Crystal record: Zr3W3Ir2 (Pmm2)

This crystal was built from Ti3Nb3Ir2 (Pmm2) by replacing Ti by Zr, then replacing Nb by W.

Structure relaxed by r2SCAN in our DFT code. Relaxed separately: the hybrid HSE06 (our DFT code), PBEsol (our DFT code) and the machine-learned potential PET-MAD-S 1.6.

Computing times, on virtual CPUs of a shared AMD EPYC server
Method | k-points | One run
r2SCAN (our DFT code) | 7×7×7 | 94 s on 1 CPU
r2SCAN (VASP) | 7×7×7 | not given
PBEsol (our DFT code) | 7×7×7 | 63 s on 1 CPU
MS-PBEl (VASP) | 7×7×7 | not given
r2SCAN+SOC (our DFT code) | 7×7×7 | 6.6 min on 8 CPUs
HSE06 (our DFT code) | 6×6×6 | 2 min on 4 CPUs
PET-MAD-S 1.6 | n/a | under 1 s on 1 CPU
One run is the wall time to compute the 8-atom cell from scratch, at fixed geometry with those k-points, plus any analysis of its bands, orbitals and charges, which differs between methods.

HSE06 tends to make a metal's bands too wide and its moments too large, so a GGA is often nearer to measurement. The density of states is a broadened average over interpolated bands, and can be 20% or more from the value at the Fermi level itself.

data_Zr3W3Ir2
_symmetry_space_group_name_H-M 'Pmm2'
_symmetry_Int_Tables_number 25
_cell_length_a 5.167
_cell_length_b 5.173
_cell_length_c 5.185
_cell_angle_alpha 90
_cell_angle_beta 90
_cell_angle_gamma 90
loop_
_atom_site_label
_atom_site_fract_x
_atom_site_fract_y
_atom_site_fract_z
Zr1 0 0 0
Zr2 0.2539 0.5 0.2517
W1 0 0 0.5078
W2 0.5 0.2495 0.7459
Ir1 0 0.5 0.749
Ir2 0.5 0 0.2506

At 0 K, PBEsol finds no imaginary vibration at the zone centre.

Formation energy (eV/atom): r2SCAN gives −0.239, HSE06 gives −0.237, PBEsol gives −0.239, PET-MAD-S 1.6 gives −0.240
Volume per atom (Å³): r2SCAN gives 17.32, HSE06 gives 17.15, PBEsol gives 16.99, PET-MAD-S 1.6 gives 17.33
Bulk modulus (GPa): PET-MAD-S 1.6 gives 190
Density of states at E_F (states/eV per atom): r2SCAN gives 0.64, HSE06 gives 0.49, PBEsol gives 0.69
Highest phonon at Γ (cm⁻¹): PBEsol gives 310, PET-MAD-S 1.6 gives 296

It has no band gap in r2SCAN, and the states at the Fermi level are mainly W d and Zr d. It has none in HSE06 either.